Crystal record: Nb3Se (Pm-3n)

This crystal was derived from Nb3Te (Pm-3n) by replacing Te by Se.

How was it computed?
Our DFT code relaxed the cell in r2SCAN, with our DFT code's soft PAW datasets, plane waves to 500 eV, Gaussian smearing of 0.1 eV. A copy was also relaxed with the hybrid HSE06 (our DFT code), PBEsol (our DFT code) and the machine-learned potential PET-OMAD-S.

Computing times, on virtual CPUs of a shared AMD EPYC server
Method | k-points | One run
r2SCAN (our DFT code) | 8×8×8 | 35 s on 1 CPU
r2SCAN (GPAW) | 8×8×8 | not given
PBEsol (our DFT code) | 8×8×8 | 18 s on 1 CPU
r2SCAN+rVV10 (VASP) | 8×8×8 | not given
MS-B86bl (VASP) | 8×8×8 | not given
HSE06 (our DFT code) | 7×7×7 | 31 s on 8 CPUs
PET-OMAD-S | n/a | under 1 s on 1 CPU
PBEsol+DMFT (w2dynamics) | 10×10×10 | not given
One run is the wall time to compute the 8-atom cell from scratch, at fixed geometry with those k-points, plus any analysis of its bands, orbitals and charges, which differs between methods. DMFT's k-points and times are for primitive cells, which can have fewer atoms, and one run covers its bands and all the iterations of its loop.

HSE06 tends to make a metal's bands too wide and its moments too large, so a GGA is often nearer to measurement. The density of states is a broadened average over interpolated bands, and can be 20% or more from the value at the Fermi level itself.

Where are the atoms?
The crystal is cubic (Pm-3n). Its primitive cell in POSCAR format:
Nb3Se
1.0
5.139 0 0
0 5.139 0
0 0 5.139
Nb Se
6 2
Direct
0.25 0 0.5
0.75 0 0.5
0.5 0.75 0
0.5 0.25 0
0 0.5 0.75
0 0.5 0.25
0 0 0
0.5 0.5 0.5

What is known of its stability?
At 0 K, PBEsol finds no imaginary vibration at the zone centre.

What does the calculation predict?
Formation energy (eV/atom): r2SCAN gives −0.231, HSE06 gives −0.280, PBEsol gives −0.259, PET-OMAD-S gives −0.224
Volume per atom (Å³): r2SCAN gives 16.96, HSE06 gives 16.69, PBEsol gives 16.52, PET-OMAD-S gives 16.62
Bulk modulus (GPa): HSE06 gives 176, PBEsol gives 180, PET-OMAD-S gives 160
Density of states at E_F (states/eV per atom): r2SCAN gives 0.54, HSE06 gives 0.48, PBEsol gives 0.56
Shear modulus (GPa): PBEsol gives 83, PET-OMAD-S gives 81
Debye temperature from elasticity (K): PBEsol gives 396, PET-OMAD-S gives 391
Highest phonon at Γ (cm⁻¹): PBEsol gives 294, PET-OMAD-S gives 260

It has no band gap in r2SCAN, and the states at the Fermi level are mainly Nb d. It has none in HSE06 either. Dynamical mean-field theory (PBEsol+DMFT in w2dynamics; U = 3 eV and J = 0.48 eV on Nb d; a static U of 3 eV on Se p) describes the paramagnet at 600 K. Such results depend on U and J, and some true Mott insulators stay metals. The paramagnet is a Fermi liquid. It has a mass enhancement of 1.1 and no large unscreened d moment.